Crystal record: Nd3CoGaSe7 (P63)

The starting structure is Materials Project mp-1191579.

Method
VASP relaxed the atoms and the lattice in PBE, with PBE PAW potentials (Co, Ga_d, Se, Nd_3), a 520 eV cutoff, Gaussian smearing of 0.05 eV and 3×4×3 k-points along the computed cell's own vectors. The spins are collinear and spin–orbit coupling is left out, so no moment has an orbital part. An atom's moment is the part within a sphere round it, so the atoms' moments needn't add up to the cell's. In a test, such moments on V to Ni lay typically 0.2 to 0.4 μB from measured ordered moments. In a test, a search of spin orders like the one below ended with antiparallel spins for three in four known antiferromagnets, and with parallel ones for seven in eight ferromagnets.

Computing times, on virtual CPUs of a shared Intel Xeon server
Method | k-points | Work | Runs | Total CPU time
PBE (VASP) | 3×4×3 | 1 cell of 24 atoms, relaxed | 7 | 6 h
A total includes any relaxation, mostly from another method's geometry, and further runs for band edges, spin states, other properties or references, whose cells and meshes can differ.

The 4f electrons of Nd are frozen in the core, as in Nd³⁺, so no computed moment includes theirs. By Hund's rules the free ion has 3.27 μB, from spin and orbit together, and a crystal's field can lower that. The PBE formation energy is against the pure elements, each relaxed by the same method. It includes the fitted corrections of Wang et al. (2021) that the Materials Project uses: −0.472 eV for each Se. In a test on known compounds, such values lay typically 0.05 eV per atom from measured enthalpies, and over 0.18 in one case of ten. It doesn't show whether the crystal is stable against other compounds.

Structure
The crystal is hexagonal (P63). Its 24-atom cell in extended XYZ format, in Å:
24
Lattice="10.2088 0 -0.0046 0 6.5916 0 -5.1004 0 8.8434" pbc="T T T"
Co 0 3.382 0
Co 0 0.086 0
Ga 0.003 0.601 5.894
Ga 5.106 3.897 2.945
Se 7.115 2.948 3.904
Se 4.932 2.948 0.725
Se 3.27 2.948 4.205
Se -2.007 6.244 4.935
Se 0.177 6.244 8.114
Se 1.838 6.244 4.633
Se 0.003 3.011 5.894
Se 5.106 6.307 2.945
Se 3.471 1.764 7.755
Se -0.12 1.764 1.959
Se -3.344 1.764 7.967
Se 1.637 5.06 1.083
Se 5.228 5.06 6.88
Se 8.452 5.06 0.871
Nd 7.232 1.135 1.451
Nd 2.749 1.135 1.85
Nd 5.336 1.135 5.533
Nd -2.123 4.43 7.388
Nd 2.359 4.43 6.989
Nd -0.228 4.43 3.306

Spin moments in μB, without the 4f electrons of Nd, in the same order of atoms:
PBE: 0.90 0.90 0.00 0.00 0.00 0.00 0.00 0.00 0.00 0.00 0.00 0.00 0.00 0.00 0.00 0.00 0.00 0.00 0.01 0.01 0.01 0.01 0.01 0.01

Results
Net spin moment of the 24-atom cell, without the 4f electrons of Nd: PBE gives 2.00 μB
Formation energy: PBE gives −1.584 eV/atom
Volume: PBE gives 24.79 Å³ per atom

In PBE the state given has parallel spins, and no gap or one of under 0.1 eV. Its spins started with sizes of 4 μB on Co. The crystal was first relaxed from a start with parallel spins, and one other pattern of signs was then tried at that geometry. The first state is the one given. The other had antiparallel spins that cancel, and lay 59 meV per atom of Co above it. An order that wasn't tried may lie lower. The relaxation kept the symmetry of the atoms and their starting spins. Any distortions of under 0.02 Å were then averaged out. The crystal started in the space group P21 and ended in P63.

Experiment
The measured lattice constant a is 10.2296 Å (Rudyk, 2014), while PBE gives 10.209 Å. The measured lattice constant c is 6.4272 Å (Rudyk, 2014), while PBE gives 6.592 Å.